Relaxed structures: Cd4ZnSe5

The amount of P in Cd4ZnSe5 was varied, by putting it in place of one Se atom (site 1 of 3) in cells of 50, 20 and 10 atoms. In each cell the atoms and the lattice relaxed.

Cd4ZnSe5 (I-4m2), relaxed in WC (SIESTA):
{"group": "I-4m2", "cell": {"a": 4.249, "c": 30.178}, "sites": [["Cd", "4e", 0, 0, 0.0951], ["Cd", "4e", 0, 0, 0.3016], ["Se", "2c", 0, 0.5, 0.25], ["Se", "4f", 0, 0.5, 0.0433], ["Se", "4f", 0, 0.5, 0.6467], ["Zn", "2b", 0, 0, 0.5]]}

P substituting for Se (site 1 of 3) in Cd4ZnSe5 (I-4m2), 4% P, relaxed in r2SCAN (VASP):
{"group": "I-4", "cell": {"a": 9.48, "c": 30.519}, "sites": [["Cd", "4e", 0, 0, 0.0948], ["Cd", "4e", 0, 0, 0.3017], ["Cd", "8g", 0.0939, 0.3121, 0.2008], ["Cd", "8g", 0.0999, 0.2995, 0.4046], ["Cd", "8g", 0.1003, 0.3001, 0.5949], ["Cd", "8g", 0.1017, 0.2993, 0.8016], ["P", "2c", 0, 0.5, 0.25], ["Se", "4f", 0, 0.5, 0.0431], ["Se", "4f", 0, 0.5, 0.6467], ["Se", "8g", 0.0979, 0.7999, 0.1467], ["Se", "8g", 0.0999, 0.7999, 0.9574], ["Se", "8g", 0.1002, 0.8001, 0.5428], ["Se", "8g", 0.1008, 0.8008, 0.7506], ["Se", "8g", 0.1016, 0.7991, 0.3531], ["Zn", "2b", 0, 0, 0.5], ["Zn", "8g", 0.1, 0.3005, 0.0001]]}

P substituting for Se (site 1 of 3) in Cd4ZnSe5 (I-4m2), 4% P, relaxed in PBEsol (VASP):
{"group": "I-4", "cell": {"a": 9.426, "c": 30.205}, "sites": [["Cd", "4e", 0, 0, 0.0951], ["Cd", "4e", 0, 0, 0.3018], ["Cd", "8g", 0.0942, 0.3116, 0.2012], ["Cd", "8g", 0.0999, 0.2995, 0.4043], ["Cd", "8g", 0.1002, 0.2999, 0.595], ["Cd", "8g", 0.1024, 0.2997, 0.8016], ["P", "2c", 0, 0.5, 0.25], ["Se", "4f", 0, 0.5, 0.0433], ["Se", "4f", 0, 0.5, 0.6468], ["Se", "8g", 0.0976, 0.7997, 0.1469], ["Se", "8g", 0.0998, 0.7999, 0.9571], ["Se", "8g", 0.1, 0.8009, 0.7506], ["Se", "8g", 0.1003, 0.8001, 0.543], ["Se", "8g", 0.1018, 0.7988, 0.3529], ["Zn", "2b", 0, 0, 0.5], ["Zn", "8g", 0.1, 0.3006, 0.0002]]}

P substituting for Se (site 1 of 3) in Cd4ZnSe5 (I-4m2), 4% P, relaxed in WC (SIESTA):
{"group": "I-4", "cell": {"a": 9.459, "c": 30.27}, "sites": [["Cd", "4e", 0, 0, 0.0953], ["Cd", "4e", 0, 0, 0.3016], ["Cd", "8g", 0.0939, 0.3121, 0.2012], ["Cd", "8g", 0.1001, 0.2993, 0.404], ["Cd", "8g", 0.1004, 0.3, 0.5954], ["Cd", "8g", 0.1019, 0.2995, 0.8015], ["P", "2c", 0, 0.5, 0.25], ["Se", "4f", 0, 0.5, 0.0439], ["Se", "4f", 0, 0.5, 0.647], ["Se", "8g", 0.0975, 0.7998, 0.1472], ["Se", "8g", 0.0998, 0.7998, 0.9568], ["Se", "8g", 0.1001, 0.8, 0.5435], ["Se", "8g", 0.1008, 0.8009, 0.7507], ["Se", "8g", 0.1018, 0.7988, 0.3527], ["Zn", "2b", 0, 0, 0.5], ["Zn", "8g", 0.1, 0.3008, 0.0002]]}

P substituting for Se (site 1 of 3) in Cd4ZnSe5 (I-4m2), 10% P, spin-polarized, relaxed in r2SCAN (VASP):
{"group": "C222", "cell": {"a": 5.927, "b": 30.945, "c": 5.93}, "sites": [["Cd", "8l", 0.2376, 0.4501, 0.2626], ["Cd", "8l", 0.2487, 0.1548, 0.7518], ["P", "2c", 0, 0.5, 0.5], ["Se", "2a", 0, 0, 0], ["Se", "4g", 0, 0.2074, 0], ["Se", "4g", 0, 0.3972, 0], ["Se", "4h", 0, 0.1029, 0.5], ["Se", "4h", 0, 0.2932, 0.5], ["Zn", "4k", 0.25, 0.25, 0.2525]]}

P substituting for Se (site 1 of 3) in Cd4ZnSe5 (I-4m2), 10% P, spin-polarized, relaxed in PBEsol (VASP):
{"group": "C222", "cell": {"a": 5.889, "b": 30.664, "c": 5.89}, "sites": [["Cd", "8l", 0.2378, 0.0497, 0.2377], ["Cd", "8l", 0.2491, 0.3455, 0.7489], ["P", "2a", 0, 0, 0], ["Se", "2c", 0, 0.5, 0.5], ["Se", "4g", 0, 0.2067, 0], ["Se", "4g", 0, 0.3974, 0], ["Se", "4h", 0, 0.1026, 0.5], ["Se", "4h", 0, 0.293, 0.5], ["Zn", "4k", 0.25, 0.25, 0.2489]]}

P substituting for Se (site 1 of 3) in Cd4ZnSe5 (I-4m2), 10% P, spin-polarized, relaxed in WC (SIESTA):
{"group": "C222", "cell": {"a": 5.908, "b": 30.769, "c": 5.908}, "sites": [["Cd", "8l", 0.2375, 0.4504, 0.2628], ["Cd", "8l", 0.2488, 0.1542, 0.7517], ["P", "2c", 0, 0.5, 0.5], ["Se", "2a", 0, 0, 0], ["Se", "4g", 0, 0.2067, 0], ["Se", "4g", 0, 0.3977, 0], ["Se", "4h", 0, 0.1025, 0.5], ["Se", "4h", 0, 0.2939, 0.5], ["Zn", "4k", 0.25, 0.25, 0.2519]]}

P substituting for Se (site 1 of 3) in Cd4ZnSe5 (I-4m2), 20% P, relaxed in r2SCAN (VASP):
10
Lattice="0 -4.1616 0 -4.1616 0 0 2.0808 -2.0808 -15.4802" pbc="T T T"
Se 0 -2.081 -14.139
Cd -2.081 -2.081 -12.503
Se -2.081 -4.162 -10.887
Cd 0 -4.162 -9.215
P 0 -2.081 -7.74
Cd -2.081 -2.081 -6.265
Se -2.081 -4.162 -4.593
Cd 0 -4.162 -2.977
Se 0 -2.081 -1.341
Zn -2.081 -2.081 0

P substituting for Se (site 1 of 3) in Cd4ZnSe5 (I-4m2), 20% P, relaxed in PBEsol (VASP):
10
Lattice="0 -4.1343 0 -4.1343 0 0 2.0671 -2.0671 -15.3279" pbc="T T T"
Se 0 -2.067 -13.991
Cd -2.067 -2.067 -12.37
Se -2.067 -4.134 -10.768
Cd 0 -4.134 -9.114
P 0 -2.067 -7.664
Cd -2.067 -2.067 -6.214
Se -2.067 -4.134 -4.56
Cd 0 -4.134 -2.958
Se 0 -2.067 -1.336
Zn -2.067 -2.067 0

P substituting for Se (site 1 of 3) in Cd4ZnSe5 (I-4m2), 20% P, relaxed in LDA (Quantum ESPRESSO):
10
Lattice="0 -4.0862 0 -4.0862 0 0 2.0431 -2.0431 -15.1337" pbc="T T T"
Se 0 -2.043 -13.815
Cd -2.043 -2.043 -12.214
Se -2.043 -4.086 -10.631
Cd 0 -4.086 -8.998
P 0 -2.043 -7.567
Cd -2.043 -2.043 -6.136
Se -2.043 -4.086 -4.503
Cd 0 -4.086 -2.92
Se 0 -2.043 -1.319
Zn -2.043 -2.043 0

P substituting for Se (site 1 of 3) in Cd4ZnSe5 (I-4m2), 20% P, relaxed in WC (SIESTA):
10
Lattice="0 -4.1504 0 -4.1504 0 0 2.0752 -2.0752 -15.3603" pbc="T T T"
Se 0 -2.075 -14.007
Cd -2.075 -2.075 -12.386
Se -2.075 -4.15 -10.782
Cd 0 -4.15 -9.129
P 0 -2.075 -7.68
Cd -2.075 -2.075 -6.232
Se -2.075 -4.15 -4.578
Cd 0 -4.15 -2.975
Se 0 -2.075 -1.353
Zn -2.075 -2.075 0
